Relaxed structures: Zr2InN

Biaxial strain was applied to Zr2InN in the (11-20) plane. Positive strain is tensile. The atoms and the rest of the lattice relaxed, so that the only stress is the imposed one.

Zr2InN (P63/mmc), relaxed in HSE12:
{"group": "P6_3/mmc", "cell": {"a": 3.275, "c": 14.859}, "sites": [["In", "2c", "1/3", "2/3", 0.25], ["N", "2a", 0, 0, 0], ["Zr", "4f", "1/3", "2/3", 0.5833]]}

Zr2InN (P63/mmc), -1% biaxial strain in the (11-20) plane, relaxed in r2SCAN:
{"group": "Cmcm", "cell": {"a": 3.315, "b": 5.644, "c": 14.75}, "sites": [["In", "4c", 0, 0.3297, 0.75], ["N", "4a", 0, 0, 0], ["Zr", "8f", 0, 0.3336, 0.0843]]}

Zr2InN (P63/mmc), -1% biaxial strain in the (11-20) plane, relaxed in PBEsol:
{"group": "Cmcm", "cell": {"a": 3.288, "b": 5.593, "c": 14.647}, "sites": [["In", "4c", 0, 0.3291, 0.75], ["N", "4a", 0, 0, 0], ["Zr", "8f", 0, 0.3341, 0.084]]}

Zr2InN (P63/mmc), +1% biaxial strain in the (11-20) plane, relaxed in r2SCAN:
{"group": "Cmcm", "cell": {"a": 3.271, "b": 5.758, "c": 15.048}, "sites": [["In", "4c", 0, 0.3362, 0.25], ["N", "4a", 0, 0, 0], ["Zr", "8f", 0, 0.3333, 0.5835]]}

Zr2InN (P63/mmc), +1% biaxial strain in the (11-20) plane, relaxed in PBEsol:
{"group": "Cmcm", "cell": {"a": 3.24, "b": 5.706, "c": 14.943}, "sites": [["In", "4c", 0, 0.3368, 0.25], ["N", "4a", 0, 0, 0], ["Zr", "8f", 0, 0.3328, 0.5833]]}

Zr2InN (P63/mmc), +2% biaxial strain in the (11-20) plane, relaxed in r2SCAN:
{"group": "Cmcm", "cell": {"a": 3.252, "b": 5.815, "c": 15.197}, "sites": [["In", "4c", 0, 0.3385, 0.25], ["N", "4a", 0, 0, 0], ["Zr", "8f", 0, 0.3335, 0.5831]]}

Zr2InN (P63/mmc), +2% biaxial strain in the (11-20) plane, relaxed in PBEsol:
{"group": "Cmcm", "cell": {"a": 3.221, "b": 5.763, "c": 15.091}, "sites": [["In", "4c", 0, 0.3395, 0.25], ["N", "4a", 0, 0, 0], ["Zr", "8f", 0, 0.3325, 0.5828]]}

Zr2InN (P63/mmc), +2% biaxial strain in the (11-20) plane, relaxed in HSE06:
{"group": "Cmcm", "cell": {"a": 3.24, "b": 5.793, "c": 15.171}, "sites": [["In", "4c", 0, 0.3386, 0.25], ["N", "4a", 0, 0, 0], ["Zr", "8f", 0, 0.3331, 0.5824]]}

Zr2InN (P63/mmc), +2% biaxial strain in the (11-20) plane, relaxed in HSE12:
{"group": "Cmcm", "cell": {"a": 3.236, "b": 5.786, "c": 15.157}, "sites": [["In", "4c", 0, 0.3386, 0.25], ["N", "4a", 0, 0, 0], ["Zr", "8f", 0, 0.3332, 0.5826]]}

Zr2InN (P63/mmc), +2% biaxial strain in the (11-20) plane, other dimensions held, relaxed in r2SCAN:
{"group": "Cmcm", "cell": {"a": 3.292, "b": 5.815, "c": 15.197}, "sites": [["In", "4c", 0, 0.3364, 0.25], ["N", "4a", 0, 0, 0], ["Zr", "8f", 0, 0.3336, 0.5828]]}

Zr2InN (P63/mmc), +2% biaxial strain in the (11-20) plane, other dimensions held, relaxed in PBEsol:
{"group": "Cmcm", "cell": {"a": 3.262, "b": 5.763, "c": 15.091}, "sites": [["In", "4c", 0, 0.337, 0.25], ["N", "4a", 0, 0, 0], ["Zr", "8f", 0, 0.3329, 0.5825]]}
